Relaxed structures: TiZrO4

A uniaxial stress strained TiZrO4 along [001]. Positive strain is tensile. Indices refer to the conventional cell of the ordered crystal (C2/m). The atoms and the rest of the lattice relaxed, so that the only stress is the imposed one.

TiZrO4 (C2/m), -3% uniaxial strain along [001], relaxed in r2SCAN (VASP):
{"group": "C2/m", "cell": {"a": 12.731, "b": 3.887, "c": 6.611, "beta": 104.29}, "sites": [["O", "4i", 0.0574, 0, 0.866], ["O", "4i", 0.126, 0.5, 0.1901], ["O", "4i", 0.1369, 0, 0.48], ["O", "4i", 0.2478, 0.5, 0.8555], ["Ti", "4i", 0.0925, 0, 0.1967], ["Zr", "4i", 0.2021, 0, 0.7774]]}

TiZrO4 (C2/m), -3% uniaxial strain along [001], relaxed in PBEsol (VASP):
{"group": "C2/m", "cell": {"a": 12.682, "b": 3.876, "c": 6.584, "beta": 104.14}, "sites": [["O", "4i", 0.0575, 0, 0.8651], ["O", "4i", 0.1255, 0.5, 0.1894], ["O", "4i", 0.1376, 0, 0.4797], ["O", "4i", 0.248, 0.5, 0.8568], ["Ti", "4i", 0.0924, 0, 0.1962], ["Zr", "4i", 0.2029, 0, 0.7779]]}

TiZrO4 (C2/m), -1.5% uniaxial strain along [001], relaxed in r2SCAN (VASP):
{"group": "C2/m", "cell": {"a": 12.718, "b": 3.876, "c": 6.713, "beta": 105.44}, "sites": [["O", "4i", 0.0562, 0, 0.8677], ["O", "4i", 0.1286, 0.5, 0.1917], ["O", "4i", 0.1354, 0, 0.4797], ["O", "4i", 0.2462, 0.5, 0.8548], ["Ti", "4i", 0.0945, 0, 0.1982], ["Zr", "4i", 0.1988, 0, 0.7766]]}

TiZrO4 (C2/m), -1.5% uniaxial strain along [001], relaxed in PBEsol (VASP):
{"group": "C2/m", "cell": {"a": 12.67, "b": 3.865, "c": 6.685, "beta": 105.33}, "sites": [["O", "4i", 0.0562, 0, 0.8669], ["O", "4i", 0.1283, 0.5, 0.1912], ["O", "4i", 0.1361, 0, 0.4796], ["O", "4i", 0.2464, 0.5, 0.8562], ["Ti", "4i", 0.0945, 0, 0.1979], ["Zr", "4i", 0.1995, 0, 0.7774]]}

TiZrO4 (C2/m), +1.5% uniaxial strain along [001], relaxed in r2SCAN (VASP):
{"group": "C2/m", "cell": {"a": 12.67, "b": 3.854, "c": 6.918, "beta": 107.43}, "sites": [["O", "4i", 0.0548, 0, 0.8715], ["O", "4i", 0.1326, 0, 0.4791], ["O", "4i", 0.133, 0.5, 0.1961], ["O", "4i", 0.2431, 0.5, 0.8529], ["Ti", "4i", 0.0977, 0, 0.2024], ["Zr", "4i", 0.1932, 0, 0.774]]}

TiZrO4 (C2/m), +1.5% uniaxial strain along [001], relaxed in PBEsol (VASP):
{"group": "C2/m", "cell": {"a": 12.627, "b": 3.843, "c": 6.889, "beta": 107.38}, "sites": [["O", "4i", 0.0547, 0, 0.8707], ["O", "4i", 0.1328, 0.5, 0.1956], ["O", "4i", 0.1333, 0, 0.4792], ["O", "4i", 0.2434, 0.5, 0.8548], ["Ti", "4i", 0.0978, 0, 0.2022], ["Zr", "4i", 0.1938, 0, 0.7751]]}

TiZrO4 (C2/m), +3% uniaxial strain along [001], relaxed in r2SCAN (VASP):
{"group": "C2/m", "cell": {"a": 12.635, "b": 3.843, "c": 7.02, "beta": 108.24}, "sites": [["O", "4i", 0.0545, 0, 0.8733], ["O", "4i", 0.1312, 0, 0.4784], ["O", "4i", 0.1346, 0.5, 0.1983], ["O", "4i", 0.2416, 0.5, 0.8512], ["Ti", "4i", 0.0988, 0, 0.2045], ["Zr", "4i", 0.1908, 0, 0.7718]]}

TiZrO4 (C2/m), +3% uniaxial strain along [001], relaxed in PBEsol (VASP):
{"group": "C2/m", "cell": {"a": 12.595, "b": 3.832, "c": 6.991, "beta": 108.23}, "sites": [["O", "4i", 0.0543, 0, 0.8725], ["O", "4i", 0.132, 0, 0.4788], ["O", "4i", 0.1346, 0.5, 0.1981], ["O", "4i", 0.242, 0.5, 0.8535], ["Ti", "4i", 0.099, 0, 0.2046], ["Zr", "4i", 0.1914, 0, 0.7733]]}

TiZrO4 (C2/m), +3% uniaxial strain along [001], other dimensions held, relaxed in r2SCAN (VASP):
{"group": "C2/m", "cell": {"a": 12.729, "b": 3.865, "c": 7.02, "beta": 106.96}, "sites": [["O", "4i", 0.0544, 0, 0.8696], ["O", "4i", 0.1333, 0.5, 0.198], ["O", "4i", 0.1335, 0, 0.4801], ["O", "4i", 0.2433, 0.5, 0.8516], ["Ti", "4i", 0.0973, 0, 0.2062], ["Zr", "4i", 0.1932, 0, 0.7726]]}

TiZrO4 (C2/m), +3% uniaxial strain along [001], other dimensions held, relaxed in PBEsol (VASP):
{"group": "C2/m", "cell": {"a": 12.683, "b": 3.854, "c": 6.991, "beta": 106.88}, "sites": [["O", "4i", 0.0542, 0, 0.8688], ["O", "4i", 0.1332, 0.5, 0.1979], ["O", "4i", 0.1342, 0, 0.4805], ["O", "4i", 0.2438, 0.5, 0.8538], ["Ti", "4i", 0.0975, 0, 0.2065], ["Zr", "4i", 0.1938, 0, 0.774]]}
